Relaxed structures: Ge2SbGaTe5

Biaxial strain was applied to Ge2SbGaTe5 in the (0001) plane. Positive strain is tensile. Indices refer to the conventional cell of the ordered crystal (P3m1). The atoms and the rest of the lattice relaxed, so that the only stress is the imposed one.

Ge2SbGaTe5 (P3m1), -2.4% biaxial strain in the (0001) plane, relaxed in rev-vdW-DF2 (VASP):
{"group": "P3m1", "cell": {"a": 4.094, "c": 17.192}, "sites": [["Ga", "1a", 0, 0, 0.3234], ["Ge", "1b", "1/3", "2/3", 0.9019], ["Ge", "1c", "2/3", "1/3", 0.1108], ["Sb", "1a", 0, 0, 0.6766], ["Te", "1a", 0, 0, 0.0041], ["Te", "1b", "1/3", "2/3", 0.2086], ["Te", "1b", "1/3", "2/3", 0.5706], ["Te", "1c", "2/3", "1/3", 0.4052], ["Te", "1c", "2/3", "1/3", 0.7989]]}

Ge2SbGaTe5 (P3m1), -2.4% biaxial strain in the (0001) plane, other dimensions held, relaxed in rev-vdW-DF2 (VASP):
{"group": "P3m1", "cell": {"a": 4.094, "c": 16.767}, "sites": [["Ga", "1a", 0, 0, 0.3243], ["Ge", "1b", "1/3", "2/3", 0.9012], ["Ge", "1c", "2/3", "1/3", 0.1113], ["Sb", "1a", 0, 0, 0.6739], ["Te", "1a", 0, 0, 0.0052], ["Te", "1b", "1/3", "2/3", 0.2112], ["Te", "1b", "1/3", "2/3", 0.566], ["Te", "1c", "2/3", "1/3", 0.4085], ["Te", "1c", "2/3", "1/3", 0.7984]]}
